Relaxed structures: TaMo4CN4

The amount of Cr in TaMo4CN4 was varied, by putting it in place of one Mo atom (site 1 of 4) in cells of 40 and 10 atoms. In each cell the atoms and the lattice relaxed.

TaMo4CN4 (P3m1), relaxed in PBEsol:
{"group": "P3m1", "cell": {"a": 2.876, "c": 14.095}, "sites": [["C", "1a", 0, 0, 0.6994], ["Mo", "1b", "1/3", "2/3", 0.2021], ["Mo", "1b", "1/3", "2/3", 0.4001], ["Mo", "1b", "1/3", "2/3", 0.5997], ["Mo", "1b", "1/3", "2/3", 0.7977], ["N", "1a", 0, 0, 0.1012], ["N", "1a", 0, 0, 0.3004], ["N", "1a", 0, 0, 0.5008], ["N", "1a", 0, 0, 0.8984], ["Ta", "1b", "1/3", "2/3", 0.0001]]}

Cr substituting for Mo (site 1 of 4) in TaMo4CN4 (P3m1), 6.25% Cr, spin-polarized, relaxed in PBEsol:
{"group": "P3m1", "cell": {"a": 5.743, "c": 14.041}, "sites": [["C", "1a", 0, 0, 0.6993], ["C", "3d", 0.0001, 0.5, 0.6991], ["Cr", "1c", "2/3", "1/3", 0.1992], ["Mo", "1c", "2/3", "1/3", 0.3964], ["Mo", "1c", "2/3", "1/3", 0.5988], ["Mo", "1c", "2/3", "1/3", 0.798], ["Mo", "3d", 0.1666, 0.3332, 0.2025], ["Mo", "3d", 0.1668, 0.3337, 0.798], ["Mo", "3d", 0.1668, 0.3337, 0.5995], ["Mo", "3d", 0.168, 0.336, 0.3999], ["N", "1a", 0, 0, 0.103], ["N", "1a", 0, 0, 0.2991], ["N", "1a", 0, 0, 0.5005], ["N", "1a", 0, 0, 0.8984], ["N", "3d", 0, 0.5, 0.1022], ["N", "3d", 0.5002, 0.0003, 0.8988], ["N", "3d", 0.5004, 0.0007, 0.301], ["N", "3d", 0.5005, 0.001, 0.4997], ["Ta", "1c", "2/3", "1/3", 0.0024], ["Ta", "3d", 0.1672, 0.3343, 0.001]]}

Cr substituting for Mo (site 1 of 4) in TaMo4CN4 (P3m1), 6.25% Cr, spin-polarized, relaxed in HSE06 (doubtful):
{"group": "P3m1", "cell": {"a": 5.75, "c": 14.051}, "sites": [["C", "1a", 0, 0, 0.6991], ["C", "3d", 0.0003, 0.5001, 0.6986], ["Cr", "1c", "2/3", "1/3", 0.1869], ["Mo", "1c", "2/3", "1/3", 0.3971], ["Mo", "1c", "2/3", "1/3", 0.599], ["Mo", "1c", "2/3", "1/3", 0.7971], ["Mo", "3d", 0.1655, 0.3309, 0.2037], ["Mo", "3d", 0.1669, 0.3338, 0.7976], ["Mo", "3d", 0.167, 0.3341, 0.5999], ["Mo", "3d", 0.1688, 0.3377, 0.4009], ["N", "1a", 0, 0, 0.1046], ["N", "1a", 0, 0, 0.2985], ["N", "1a", 0, 0, 0.5008], ["N", "1a", 0, 0, 0.8978], ["N", "3d", 0.0007, 0.5003, 0.8972], ["N", "3d", 0.0014, 0.5007, 0.1015], ["N", "3d", 0.0033, 0.5017, 0.3059], ["N", "3d", 0.5008, 0.0016, 0.5007], ["Ta", "1c", "2/3", "1/3", 0.9991], ["Ta", "3d", 0.1672, 0.3344, 0.0006]]}

Cr substituting for Mo (site 1 of 4) in TaMo4CN4 (P3m1), 25% Cr, relaxed in PBEsol:
10
Lattice="2.8523 0 0 -1.4262 2.4702 0 0 0 13.8108" pbc="T T T"
Ta 0 0 0.102
N 1.426 0.823 1.517
Cr 0 0 2.794
N 1.426 0.823 4.054
Mo 0 0 5.429
N 1.426 0.823 6.844
Mo 0 0 8.249
C 1.426 0.823 9.653
Mo 0 0 11.048
N 1.426 0.823 12.459

Cr substituting for Mo (site 1 of 4) in TaMo4CN4 (P3m1), 25% Cr, relaxed in HSE06:
10
Lattice="2.8582 0 0 -1.4291 2.4753 0 0 0 13.7324" pbc="T T T"
Ta 0 0 0.109
N 1.429 0.825 1.522
Cr 0 0 2.788
N 1.429 0.825 4.04
Mo 0 0 5.386
N 1.429 0.825 6.801
Mo 0 0 8.198
C 1.429 0.825 9.589
Mo 0 0 10.983
N 1.429 0.825 12.378
